Relaxed structures: Cd3Al2SnO8

One point defect at a time was put into Cd3Al2SnO8: O vacancy (site 8 of 8); Al vacancy (site 2 of 2); Cd vacancy (site 2 of 3). The perfect cell has 28 atoms. Its lattice was held, and the atoms relaxed.

Cd3Al2SnO8 (Cm), relaxed in PBEsol:
{"group": "Cm", "cell": {"a": 18.056, "b": 3.288, "c": 5.819, "beta": 97.19}, "sites": [["Al", "2a", 0.1745, 0.5, 0.8894], ["Al", "2a", 0.1781, 0, 0.3951], ["Cd", "2a", 0.0157, 0, 0.0022], ["Cd", "2a", 0.3309, 0.5, 0.6226], ["Cd", "2a", 0.3347, 0, 0.1203], ["O", "2a", 0.0706, 0.5, 0.8216], ["O", "2a", 0.0721, 0, 0.384], ["O", "2a", 0.1701, 0, 0.0627], ["O", "2a", 0.1777, 0.5, 0.5567], ["O", "2a", 0.278, 0.5, 0.9324], ["O", "2a", 0.2807, 0, 0.4252], ["O", "2a", 0.4509, 0.5, 0.6155], ["O", "2a", 0.4537, 0, 0.1736], ["Sn", "2a", 0.0125, 0.5, 0.4988]]}

A neutral O vacancy (site 8 of 8) in Cd3Al2SnO8 (Cm), 28-atom cell, relaxed in PBEsol:
27
Lattice="0 6.5759 0 0.6964 3.288 -5.7777 -9.0281 -1.644 0.05" pbc="T T T"
Cd -8.18 8.246 -5.728
O -5.189 5.019 -5.414
O -5.189 8.129 -5.419
Cd -2.511 5.186 -5.24
Cd -2.427 8.006 -5.21
O -0.328 4.914 -4.767
O -0.242 8.227 -4.732
O -7.206 1.691 -3.524
O -7.225 4.881 -3.518
Al -5.325 1.636 -3.432
Al -5.334 4.937 -3.424
O -3.5 1.725 -3.327
O -3.502 4.864 -3.32
Sn -8.513 3.273 -2.884
Sn -8.398 6.581 -2.849
O -5.442 6.575 -2.523
O -5.417 3.289 -2.335
O -0.591 3.252 -2.254
Cd -2.778 6.587 -2.196
O -0.595 6.6 -2.242
Cd -2.869 3.293 -1.915
O -7.563 -0.004 -0.957
O -7.787 3.284 -0.978
Al -5.732 -0.007 -0.623
Al -6.07 3.286 -0.61
O -3.906 -0.001 -0.327
Cd -8.92 1.61 0.033

A neutral Al vacancy (site 2 of 2) in Cd3Al2SnO8 (Cm), 28-atom cell, spin-polarized, relaxed in PBEsol:
27
Lattice="0 6.5759 0 0.6964 3.288 -5.7777 -9.0281 -1.644 0.05" pbc="T T T"
Cd -7.792 8.182 -5.713
O -5.404 4.725 -5.251
O -5.426 8.456 -5.25
Cd -2.252 4.808 -4.98
Cd -2.284 8.308 -5
O -0.13 4.892 -4.892
O -0.158 8.258 -4.881
O -7.321 1.634 -3.455
O -7.338 4.947 -3.485
Al -5.439 1.659 -3.444
Al -5.447 4.933 -3.447
O -3.594 1.669 -3.326
O -3.59 4.906 -3.323
Sn -8.545 3.285 -2.901
Sn -8.535 6.583 -2.881
O -5.445 3.298 -2.608
O -5.488 6.578 -2.502
O -0.75 3.268 -2.371
O -0.716 6.598 -2.352
Cd -2.87 6.579 -2.189
Cd -2.966 3.284 -2.062
O -7.708 3.264 -1.103
O -7.665 0.022 -1.048
Al -5.816 0.013 -0.578
O -3.963 0 -0.352
O -3.623 3.261 -0.12
Cd -8.633 1.669 0.036

A neutral Cd vacancy (site 2 of 3) in Cd3Al2SnO8 (Cm), 28-atom cell, spin-polarized, relaxed in PBEsol:
27
Lattice="0 6.5759 0 0.6964 3.288 -5.7777 -9.0281 -1.644 0.05" pbc="T T T"
O -5.262 4.929 -5.352
O -5.287 8.223 -5.407
Cd -2.362 4.941 -5.052
Cd -2.362 8.212 -5.065
O -0.278 5.042 -4.76
O -0.283 8.112 -4.763
O -7.302 1.643 -3.488
Al -5.454 1.641 -3.479
O -7.264 4.935 -3.506
Al -5.382 4.935 -3.455
O -3.609 1.608 -3.312
O -3.549 4.961 -3.266
Sn -8.441 3.284 -2.854
Sn -8.442 6.583 -2.858
O -5.493 3.294 -2.525
O -5.507 6.569 -2.505
O -0.655 3.285 -2.273
O -0.601 6.581 -2.303
Cd -2.816 3.262 -2.176
Cd -2.717 6.595 -2.123
O -7.614 0.105 -0.995
O -7.616 3.183 -0.995
Al -5.817 0.009 -0.585
Al -5.823 3.279 -0.593
O -3.952 0.004 -0.361
O -3.974 3.286 -0.367
Cd -8.788 1.645 0.049
